Relaxed structures: TiSiC2

In TiSiC2, every Ti atom was replaced by Zr, Ta or W. Each began in the structure of TiSiC2, and the atoms and the lattice relaxed within its symmetry.

WSiC2 (P63mc), held on the lattice of TiSiC2, relaxed in PBE (VASP):
{"group": "P6_3mc", "cell": {"a": 3.192, "c": 10.726}, "sites": [["C", "2a", 0, 0, 0.4869], ["C", "2b", "1/3", "2/3", 0.7604], ["Si", "2a", 0, 0, 0.31], ["W", "2b", "1/3", "2/3", 0.5667]]}
